Relaxed structures: Na2BaFeV2O8

In Na2BaFeV2O8, a fraction x of the Na atoms was replaced by Ag. Every composition used one cell of 14 atoms with 2 of these sites, and the atoms and the lattice relaxed.

NaAgBaFeV2O8 (P3m1), unstable to distortion according to a learned potential, relaxed in PBEsol (VASP):
{"group": "P3m1", "cell": {"a": 5.453, "c": 6.862}, "sites": [["Ag", "1b", "1/3", "2/3", 0.3261], ["Ba", "1a", 0, 0, 0.0026], ["Fe", "1a", 0, 0, 0.5016], ["Na", "1c", "2/3", "1/3", 0.664], ["O", "1b", "1/3", "2/3", 0.0006], ["O", "1c", "2/3", "1/3", 0.9973], ["O", "3d", 0.1613, 0.3225, 0.666], ["O", "3d", 0.3248, 0.1624, 0.3377], ["V", "1b", "1/3", "2/3", 0.7511], ["V", "1c", "2/3", "1/3", 0.2456]]}

Ag2BaFeV2O8 (P-3m1), spin-polarized, unstable to distortion according to a learned potential, relaxed in PBEsol (VASP):
{"group": "P-3m1", "cell": {"a": 5.596, "c": 6.847}, "sites": [["Ag", "2d", "1/3", "2/3", 0.3422], ["Ba", "1a", 0, 0, 0], ["Fe", "1b", 0, 0, 0.5], ["O", "2d", "1/3", "2/3", 0.0151], ["O", "6i", 0.1662, 0.3325, 0.6768], ["V", "2d", "1/3", "2/3", 0.7663]]}
